Relaxed structures: Zr4TiC2N3

In Zr4TiC2N3, every Ti atom was replaced by Cr or Hf. Each began in the structure of Zr4TiC2N3, and the atoms and the lattice relaxed within its symmetry.

Zr4TiC2N3 (I4/mmm), relaxed in PBEsol (VASP):
{"group": "I4/mmm", "cell": {"a": 3.224, "c": 22.603}, "sites": [["C", "4e", 0, 0, 0.0963], ["N", "2b", 0, 0, 0.5], ["N", "4e", 0, 0, 0.3], ["Ti", "2a", 0, 0, 0], ["Zr", "4e", 0, 0, 0.1981], ["Zr", "4e", 0, 0, 0.4043]]}

Zr4CrC2N3 (I4/mmm), spin-polarized, relaxed in PBEsol (VASP):
{"group": "I4/mmm", "cell": {"a": 3.23, "c": 22.416}, "sites": [["C", "4e", 0, 0, 0.0956], ["Cr", "2a", 0, 0, 0], ["N", "2b", 0, 0, 0.5], ["N", "4e", 0, 0, 0.2994], ["Zr", "4e", 0, 0, 0.1965], ["Zr", "4e", 0, 0, 0.407]]}

Zr4HfC2N3 (I4/mmm), relaxed in PBEsol (VASP):
{"group": "I4/mmm", "cell": {"a": 3.246, "c": 22.938}, "sites": [["C", "4e", 0, 0, 0.0995], ["Hf", "2a", 0, 0, 0], ["N", "2b", 0, 0, 0.5], ["N", "4e", 0, 0, 0.2998], ["Zr", "4e", 0, 0, 0.1996], ["Zr", "4e", 0, 0, 0.4003]]}

Zr4CrC2N3 (I4/mmm), held on the lattice of Zr4TiC2N3, spin-polarized, relaxed in r2SCAN (VASP):
{"group": "I4/mmm", "cell": {"a": 3.25, "c": 22.773}, "sites": [["C", "4e", 0, 0, 0.097], ["Cr", "2a", 0, 0, 0], ["N", "2b", 0, 0, 0.5], ["N", "4e", 0, 0, 0.299], ["Zr", "4e", 0, 0, 0.1962], ["Zr", "4e", 0, 0, 0.4076]]}

Zr4CrC2N3 (I4/mmm), held on the lattice of Zr4TiC2N3, spin-polarized, relaxed in PBEsol (VASP):
{"group": "I4/mmm", "cell": {"a": 3.224, "c": 22.603}, "sites": [["C", "4e", 0, 0, 0.0957], ["Cr", "2a", 0, 0, 0], ["N", "2b", 0, 0, 0.5], ["N", "4e", 0, 0, 0.2993], ["Zr", "4e", 0, 0, 0.1963], ["Zr", "4e", 0, 0, 0.4073]]}
